Relaxed structures: CsRbNaAlH6

Biaxial strain was applied to CsRbNaAlH6 in the (001) plane. Positive strain is tensile. The atoms and the rest of the lattice relaxed, so that the only stress is the imposed one.

CsRbNaAlH6 (F-43m), relaxed in AM05 (Quantum ESPRESSO):
{"group": "F-43m", "cell": {"a": 8.441}, "sites": [["Al", "4b", 0, 0, 0.5], ["Cs", "4d", 0.25, 0.25, 0.75], ["H", "24f", 0, 0, 0.2872], ["Na", "4a", 0, 0, 0], ["Rb", "4c", 0.25, 0.25, 0.25]]}

CsRbNaAlH6 (F-43m), relaxed in SCAN (GPAW):
{"group": "F-43m", "cell": {"a": 8.406}, "sites": [["Al", "4b", 0, 0, 0.5], ["Cs", "4c", 0.25, 0.25, 0.25], ["H", "24f", 0, 0, 0.2879], ["Na", "4a", 0, 0, 0], ["Rb", "4d", 0.25, 0.25, 0.75]]}

CsRbNaAlH6 (F-43m), relaxed in LDA (SIESTA):
{"group": "F-43m", "cell": {"a": 8.207}, "sites": [["Al", "4b", 0, 0, 0.5], ["Cs", "4d", 0.25, 0.25, 0.75], ["H", "24f", 0, 0, 0.2826], ["Na", "4a", 0, 0, 0], ["Rb", "4c", 0.25, 0.25, 0.25]]}

CsRbNaAlH6 (F-43m), -1% biaxial strain in the (001) plane, relaxed in r2SCAN (our DFT code):
{"group": "I-4m2", "cell": {"a": 5.911, "c": 8.519}, "sites": [["Al", "2b", 0, 0, 0.5], ["Cs", "2c", 0, 0.5, 0.25], ["H", "4e", 0, 0, 0.2905], ["H", "8g", 0.2131, 0.2131, 0.5], ["Na", "2a", 0, 0, 0], ["Rb", "2d", 0, 0.5, 0.75]]}

CsRbNaAlH6 (F-43m), -1% biaxial strain in the (001) plane, relaxed in PBEsol (our DFT code):
{"group": "I-4m2", "cell": {"a": 5.845, "c": 8.415}, "sites": [["Al", "2b", 0, 0, 0.5], ["Cs", "2c", 0, 0.5, 0.25], ["H", "4e", 0, 0, 0.2873], ["H", "8g", 0.2159, 0.2159, 0.5], ["Na", "2a", 0, 0, 0], ["Rb", "2d", 0, 0.5, 0.75]]}

CsRbNaAlH6 (F-43m), -1% biaxial strain in the (001) plane, relaxed in AM05 (Quantum ESPRESSO):
{"group": "I-4m2", "cell": {"a": 5.909, "c": 8.507}, "sites": [["Al", "2b", 0, 0, 0.5], ["Cs", "2c", 0, 0.5, 0.25], ["H", "4e", 0, 0, 0.2889], ["H", "8g", 0.2144, 0.2144, 0.5], ["Na", "2a", 0, 0, 0], ["Rb", "2d", 0, 0.5, 0.75]]}

CsRbNaAlH6 (F-43m), -1% biaxial strain in the (001) plane, relaxed in SCAN (GPAW):
{"group": "I-4m2", "cell": {"a": 5.884, "c": 8.48}, "sites": [["Al", "2b", 0, 0, 0.5], ["Cs", "2c", 0, 0.5, 0.25], ["H", "4e", 0, 0, 0.2898], ["H", "8g", 0.2137, 0.2137, 0.5], ["Na", "2a", 0, 0, 0], ["Rb", "2d", 0, 0.5, 0.75]]}

CsRbNaAlH6 (F-43m), -0.5% biaxial strain in the (001) plane, relaxed in r2SCAN (our DFT code):
{"group": "I-4m2", "cell": {"a": 5.941, "c": 8.481}, "sites": [["Al", "2b", 0, 0, 0.5], ["Cs", "2c", 0, 0.5, 0.25], ["H", "4e", 0, 0, 0.2895], ["H", "8g", 0.2123, 0.2123, 0.5], ["Na", "2a", 0, 0, 0], ["Rb", "2d", 0, 0.5, 0.75]]}

CsRbNaAlH6 (F-43m), -0.5% biaxial strain in the (001) plane, relaxed in PBEsol (our DFT code):
{"group": "I-4m2", "cell": {"a": 5.875, "c": 8.382}, "sites": [["Al", "2b", 0, 0, 0.5], ["Cs", "2c", 0, 0.5, 0.25], ["H", "4e", 0, 0, 0.2865], ["H", "8g", 0.2151, 0.2151, 0.5], ["Na", "2a", 0, 0, 0], ["Rb", "2d", 0, 0.5, 0.75]]}

CsRbNaAlH6 (F-43m), -0.5% biaxial strain in the (001) plane, relaxed in AM05 (Quantum ESPRESSO):
{"group": "I-4m2", "cell": {"a": 5.939, "c": 8.474}, "sites": [["Al", "2b", 0, 0, 0.5], ["Cs", "2c", 0, 0.5, 0.25], ["H", "4e", 0, 0, 0.288], ["H", "8g", 0.2136, 0.2136, 0.5], ["Na", "2a", 0, 0, 0], ["Rb", "2d", 0, 0.5, 0.75]]}

CsRbNaAlH6 (F-43m), -0.5% biaxial strain in the (001) plane, relaxed in SCAN (GPAW):
{"group": "I-4m2", "cell": {"a": 5.914, "c": 8.442}, "sites": [["Al", "2b", 0, 0, 0.5], ["Cs", "2c", 0, 0.5, 0.25], ["H", "4e", 0, 0, 0.2888], ["H", "8g", 0.2129, 0.2129, 0.5], ["Na", "2a", 0, 0, 0], ["Rb", "2d", 0, 0.5, 0.75]]}

CsRbNaAlH6 (F-43m), -0.5% biaxial strain in the (001) plane, relaxed in LDA (SIESTA):
{"group": "I-4m2", "cell": {"a": 5.773, "c": 8.232}, "sites": [["Al", "2b", 0, 0, 0.5], ["Cs", "2c", 0, 0.5, 0.25], ["H", "4e", 0, 0, 0.2834], ["H", "8g", 0.2181, 0.2181, 0.5], ["Na", "2a", 0, 0, 0], ["Rb", "2d", 0, 0.5, 0.75]]}

CsRbNaAlH6 (F-43m), +0.5% biaxial strain in the (001) plane, relaxed in r2SCAN (our DFT code):
{"group": "I-4m2", "cell": {"a": 6.001, "c": 8.408}, "sites": [["Al", "2b", 0, 0, 0.5], ["Cs", "2c", 0, 0.5, 0.25], ["H", "4e", 0, 0, 0.2876], ["H", "8g", 0.2106, 0.2106, 0.5], ["Na", "2a", 0, 0, 0], ["Rb", "2d", 0, 0.5, 0.75]]}

CsRbNaAlH6 (F-43m), +0.5% biaxial strain in the (001) plane, relaxed in PBEsol (our DFT code):
{"group": "I-4m2", "cell": {"a": 5.934, "c": 8.319}, "sites": [["Al", "2b", 0, 0, 0.5], ["Cs", "2c", 0, 0.5, 0.25], ["H", "4e", 0, 0, 0.2849], ["H", "8g", 0.2135, 0.2135, 0.5], ["Na", "2a", 0, 0, 0], ["Rb", "2d", 0, 0.5, 0.75]]}

CsRbNaAlH6 (F-43m), +0.5% biaxial strain in the (001) plane, relaxed in AM05 (Quantum ESPRESSO):
{"group": "I-4m2", "cell": {"a": 5.998, "c": 8.409}, "sites": [["Al", "2b", 0, 0, 0.5], ["Cs", "2c", 0, 0.5, 0.25], ["H", "4e", 0, 0, 0.2864], ["H", "8g", 0.212, 0.212, 0.5], ["Na", "2a", 0, 0, 0], ["Rb", "2d", 0, 0.5, 0.75]]}

CsRbNaAlH6 (F-43m), +0.5% biaxial strain in the (001) plane, relaxed in SCAN (GPAW):
{"group": "I-4m2", "cell": {"a": 5.973, "c": 8.371}, "sites": [["Al", "2b", 0, 0, 0.5], ["Cs", "2c", 0, 0.5, 0.25], ["H", "4e", 0, 0, 0.287], ["H", "8g", 0.2113, 0.2113, 0.5], ["Na", "2a", 0, 0, 0], ["Rb", "2d", 0, 0.5, 0.75]]}

CsRbNaAlH6 (F-43m), +1% biaxial strain in the (001) plane, relaxed in r2SCAN (our DFT code):
{"group": "I-4m2", "cell": {"a": 6.03, "c": 8.373}, "sites": [["Al", "2b", 0, 0, 0.5], ["Cs", "2c", 0, 0.5, 0.25], ["H", "4e", 0, 0, 0.2866], ["H", "8g", 0.2098, 0.2098, 0.5], ["Na", "2a", 0, 0, 0], ["Rb", "2d", 0, 0.5, 0.75]]}

CsRbNaAlH6 (F-43m), +1% biaxial strain in the (001) plane, relaxed in PBEsol (our DFT code):
{"group": "I-4m2", "cell": {"a": 5.963, "c": 8.289}, "sites": [["Al", "2b", 0, 0, 0.5], ["Cs", "2c", 0, 0.5, 0.25], ["H", "4e", 0, 0, 0.2841], ["H", "8g", 0.2127, 0.2127, 0.5], ["Na", "2a", 0, 0, 0], ["Rb", "2d", 0, 0.5, 0.75]]}

CsRbNaAlH6 (F-43m), +1% biaxial strain in the (001) plane, relaxed in AM05 (Quantum ESPRESSO):
{"group": "I-4m2", "cell": {"a": 6.028, "c": 8.378}, "sites": [["Al", "2b", 0, 0, 0.5], ["Cs", "2c", 0, 0.5, 0.25], ["H", "4e", 0, 0, 0.2856], ["H", "8g", 0.2112, 0.2112, 0.5], ["Na", "2a", 0, 0, 0], ["Rb", "2d", 0, 0.5, 0.75]]}

CsRbNaAlH6 (F-43m), +1% biaxial strain in the (001) plane, relaxed in SCAN (GPAW):
{"group": "I-4m2", "cell": {"a": 6.003, "c": 8.34}, "sites": [["Al", "2b", 0, 0, 0.5], ["Cs", "2c", 0, 0.5, 0.25], ["H", "4e", 0, 0, 0.2863], ["H", "8g", 0.2105, 0.2105, 0.5], ["Na", "2a", 0, 0, 0], ["Rb", "2d", 0, 0.5, 0.75]]}

CsRbNaAlH6 (F-43m), +1% biaxial strain in the (001) plane, relaxed in LDA (SIESTA):
{"group": "I-4m2", "cell": {"a": 5.86, "c": 8.15}, "sites": [["Al", "2b", 0, 0, 0.5], ["Cs", "2c", 0, 0.5, 0.25], ["H", "4e", 0, 0, 0.2812], ["H", "8g", 0.2158, 0.2158, 0.5], ["Na", "2a", 0, 0, 0], ["Rb", "2d", 0, 0.5, 0.75]]}

CsRbNaAlH6 (F-43m), +1% biaxial strain in the (001) plane, other dimensions held, relaxed in r2SCAN (our DFT code):
{"group": "I-4m2", "cell": {"a": 6.03, "c": 8.444}, "sites": [["Al", "2b", 0, 0, 0.5], ["Cs", "2c", 0, 0.5, 0.25], ["H", "4e", 0, 0, 0.2881], ["H", "8g", 0.21, 0.21, 0.5], ["Na", "2a", 0, 0, 0], ["Rb", "2d", 0, 0.5, 0.75]]}

CsRbNaAlH6 (F-43m), +1% biaxial strain in the (001) plane, other dimensions held, relaxed in PBEsol (our DFT code):
{"group": "I-4m2", "cell": {"a": 5.963, "c": 8.35}, "sites": [["Al", "2b", 0, 0, 0.5], ["Cs", "2c", 0, 0.5, 0.25], ["H", "4e", 0, 0, 0.2853], ["H", "8g", 0.2129, 0.2129, 0.5], ["Na", "2a", 0, 0, 0], ["Rb", "2d", 0, 0.5, 0.75]]}

CsRbNaAlH6 (F-43m), +1% biaxial strain in the (001) plane, other dimensions held, relaxed in AM05 (Quantum ESPRESSO):
{"group": "I-4m2", "cell": {"a": 6.028, "c": 8.441}, "sites": [["Al", "2b", 0, 0, 0.5], ["Cs", "2c", 0, 0.5, 0.25], ["H", "4e", 0, 0, 0.2868], ["H", "8g", 0.2113, 0.2113, 0.5], ["Na", "2a", 0, 0, 0], ["Rb", "2d", 0, 0.5, 0.75]]}

CsRbNaAlH6 (F-43m), +1% biaxial strain in the (001) plane, other dimensions held, relaxed in SCAN (GPAW):
{"group": "I-4m2", "cell": {"a": 6.003, "c": 8.406}, "sites": [["Al", "2b", 0, 0, 0.5], ["Cs", "2c", 0, 0.5, 0.25], ["H", "4e", 0, 0, 0.2875], ["H", "8g", 0.2106, 0.2106, 0.5], ["Na", "2a", 0, 0, 0], ["Rb", "2d", 0, 0.5, 0.75]]}

CsRbNaAlH6 (F-43m), +1% biaxial strain in the (001) plane, other dimensions held, relaxed in LDA (SIESTA):
{"group": "I-4m2", "cell": {"a": 5.86, "c": 8.205}, "sites": [["Al", "2b", 0, 0, 0.5], ["Cs", "2c", 0, 0.5, 0.25], ["H", "4e", 0, 0, 0.2822], ["H", "8g", 0.216, 0.216, 0.5], ["Na", "2a", 0, 0, 0], ["Rb", "2d", 0, 0.5, 0.75]]}
